Crystal record: LaYAg2 (P4/mmm)

The starting structure is a calculated one from the Alexandria database (agm003626213).

Method
We optimised the atoms and lattice with plane-wave r2SCAN in VASP, keeping the symmetry. We then ran the hybrid HSE06 (VASP) on the result. For comparison we relaxed it with PBEsol (GPAW) and the machine-learned potential PET-OMat-S.

Computing times, on virtual CPUs of a shared Intel Xeon server
Method | k-points | One run
r2SCAN (VASP) | 10×10×5 | not given
r2SCAN (GPAW) | 10×10×5 | 2 min on 8 CPUs
PBEsol (GPAW) | 10×10×5 | 2.3 min on 2 CPUs
SCAN+rVV10 (VASP) | 10×10×5 | not given
HSE06 (VASP) | 10×10×6 | not given
PET-OMat-S | n/a | under 1 s on 1 CPU
One run is the wall time to compute the 4-atom cell from scratch, at fixed geometry with those k-points, plus any analysis of its bands, orbitals and charges, which differs between methods. HSE06 (VASP) takes its exact exchange from every second k-point along each axis.

The Fermi velocity is from interpolated bands, which at times puts it 10 to 20% too low. HSE06 tends to make a metal's bands too wide and its moments too large, so a GGA is often nearer to measurement. The density of states is a broadened average over interpolated bands, and can be 20% or more from the value at the Fermi level itself.

Structure
The crystal is tetragonal (P4/mmm). Its primitive cell in JSON:
{"lattice_angstrom": [[3.699, 0.0, 0.0], [0.0, 3.699, 0.0], [0.0, 0.0, 7.5143]], "species": ["Y", "Ag", "Ag", "La"], "fractional": [[0.0, 0.0, 0.5], [0.5, 0.5, 0.2766], [0.5, 0.5, 0.7234], [0.0, 0.0, 0.0]]}

Stability
At 0 K, PBEsol finds no imaginary vibration at the zone centre.

Properties
Property | r2SCAN | HSE06 | PBEsol | PET-OMat-S
Formation energy (eV/atom) | −0.307 | n/a | −0.291 | −0.308
Volume per atom (Å³) | 25.70 | n/a | 24.56 | 26.13
Bulk modulus (GPa) | n/a | n/a | 66 | 56
Density of states at E_F (states/eV per atom) | 0.77 | 0.59 | 0.90 | n/a
Highest phonon at Γ (cm⁻¹) | n/a | n/a | 140 | 129
Mean Fermi velocity (10⁵ m/s) | 4.5 | 6.0 | 3.9 | n/a

It has no band gap in r2SCAN. It has none in HSE06 either.